Relaxed structures: InAl3P4

In InAl3P4, one In atom in 4 was replaced by Sn or Pb. All runs used one cell of 32 atoms, in which the atoms and the lattice relaxed.

Sn substituting for In in InAl3P4 (P-4m2), 1 in 4, spin-polarized, relaxed in r2SCAN (VASP):
{"group": "I-4m2", "cell": {"a": 7.886, "c": 22.346}, "sites": [["Al", "2a", 0, 0, 0], ["Al", "2b", 0, 0, 0.5], ["Al", "4f", 0, 0.5, 0.0004], ["Al", "16j", 0.2484, 0.2505, 0.8805], ["In", "2d", 0, 0.5, 0.75], ["In", "4e", 0, 0, 0.2485], ["P", "8i", 0, 0.2454, 0.3215], ["P", "8i", 0, 0.2497, 0.0602], ["P", "8i", 0, 0.2503, 0.5597], ["P", "8i", 0, 0.2511, 0.8209], ["Sn", "2c", 0, 0.5, 0.25]]}

Sn substituting for In in InAl3P4 (P-4m2), 1 in 4, spin-polarized, relaxed in PBEsol (GPAW):
{"group": "I-4m2", "cell": {"a": 7.887, "c": 22.27}, "sites": [["Al", "2a", 0, 0, 0], ["Al", "2b", 0, 0, 0.5], ["Al", "4f", 0, 0.5, 0.0002], ["Al", "16j", 0.2484, 0.2502, 0.8802], ["In", "2d", 0, 0.5, 0.75], ["In", "4e", 0, 0, 0.2483], ["P", "8i", 0, 0.2454, 0.3208], ["P", "8i", 0, 0.2499, 0.0602], ["P", "8i", 0, 0.2499, 0.56], ["P", "8i", 0, 0.2513, 0.8204], ["Sn", "2c", 0, 0.5, 0.25]]}

Pb substituting for In in InAl3P4 (P-4m2), 1 in 4, relaxed in r2SCAN (VASP):
{"group": "I-4m2", "cell": {"a": 7.899, "c": 22.51}, "sites": [["Al", "2a", 0, 0, 0], ["Al", "2b", 0, 0, 0.5], ["Al", "4f", 0, 0.5, 0.0025], ["Al", "16j", 0.2469, 0.2525, 0.6191], ["In", "2d", 0, 0.5, 0.75], ["In", "4e", 0, 0, 0.2489], ["P", "8i", 0, 0.2355, 0.3247], ["P", "8i", 0, 0.2482, 0.061], ["P", "8i", 0, 0.2513, 0.8207], ["P", "8i", 0, 0.2534, 0.5581], ["Pb", "2c", 0, 0.5, 0.25]]}

Pb substituting for In in InAl3P4 (P-4m2), 1 in 4, relaxed in PBEsol (GPAW):
{"group": "I-4m2", "cell": {"a": 7.898, "c": 22.443}, "sites": [["Al", "2a", 0, 0, 0], ["Al", "2b", 0, 0, 0.5], ["Al", "4f", 0, 0.5, 0.0026], ["Al", "16j", 0.2468, 0.2526, 0.6194], ["In", "2d", 0, 0.5, 0.75], ["In", "4e", 0, 0, 0.2486], ["P", "8i", 0, 0.2356, 0.3239], ["P", "8i", 0, 0.248, 0.0613], ["P", "8i", 0, 0.2515, 0.8202], ["P", "8i", 0, 0.2534, 0.5583], ["Pb", "2c", 0, 0.5, 0.25]]}
